Trigonal TlAgMnSnCl6 from first principles

This crystal was derived from Tl2MnSnBr6 (R-3) by replacing 50% of the Tl by Ag in an ordered pattern, then replacing Br by Cl.

We optimised the atoms and lattice with plane-wave r2SCAN in VASP, keeping the symmetry. We then ran the hybrid HSE06 (VASP) on the result. For comparison we relaxed it with PBEsol (VASP).

Computing times, on virtual CPUs of a shared Intel Xeon server
Method | k-points | One run
r2SCAN (VASP) | 4×4×4 | not given
PBEsol (VASP) | 4×4×4 | not given
MS2 (GPAW) | 4×4×4 | 10 min on 8 CPUs
HSE06 (VASP) | 3×3×3 | not given
PBEsol+DMFT (w2dynamics) | 6×6×6 | not given
One run is the wall time to compute the 10-atom cell from scratch, at fixed geometry with those k-points, plus any analysis of its bands, orbitals and charges, which differs between methods. DMFT's k-points and times are for primitive cells, which can have fewer atoms, and one run covers its bands and all the iterations of its loop.

Spin-orbit coupling is left out of the properties listed below, though the crystal holds Tl. The formation energy's elemental references include antiferromagnetic fcc Mn. The spins were started parallel, and another order may lie lower.

Method | Band gap (eV) | Formation energy (eV/atom) | Spin moment per atom (μB) | Volume per atom (Å³)
r2SCAN | 2.60 | −1.144 | 0.50 | 26.73
HSE06 | 3.47 | n/a | 0.50 | n/a
PBEsol | 1.63 | −0.878 | 0.50 | 25.69

In r2SCAN the valence edge is mainly Cl p and Mn d; the conduction edge is mainly Mn d and Sn p. Dynamical mean-field theory (PBEsol+DMFT in w2dynamics; U = 6.8 eV and J = 0.76 eV on Mn d; a static U of 4 eV on Cl p) describes the paramagnet at 600 K. Such results depend on U and J, and a gap is typically 0.6 eV off. The paramagnet is an insulator, whose states are 9% Mn d just below the gap and 2% just above. It has a gap of about 3.3 eV and unscreened d moments of up to 4.9 μB.

At 0 K, the machine-learned potential MACE-MPA-0 finds no imaginary vibration in a supercell of 80 atoms.

The crystal is trigonal (R3). Its primitive cell in JSON:
{"lattice_angstrom": [[3.603, 2.0802, 5.9434], [-3.603, 2.0802, 5.9434], [0.0, -4.1604, 5.9434]], "species": ["Mn", "Cl", "Cl", "Cl", "Cl", "Cl", "Cl", "Sn", "Ag", "Tl"], "fractional": [[0.9984, 0.9984, 0.9984], [0.7737, 0.171, 0.3153], [0.2046, 0.9171, 0.6318], [0.3153, 0.7737, 0.171], [0.6318, 0.2046, 0.9171], [0.171, 0.3153, 0.7737], [0.9171, 0.6318, 0.2046], [0.5065, 0.5065, 0.5065], [0.2133, 0.2133, 0.2133], [0.7685, 0.7685, 0.7685]]}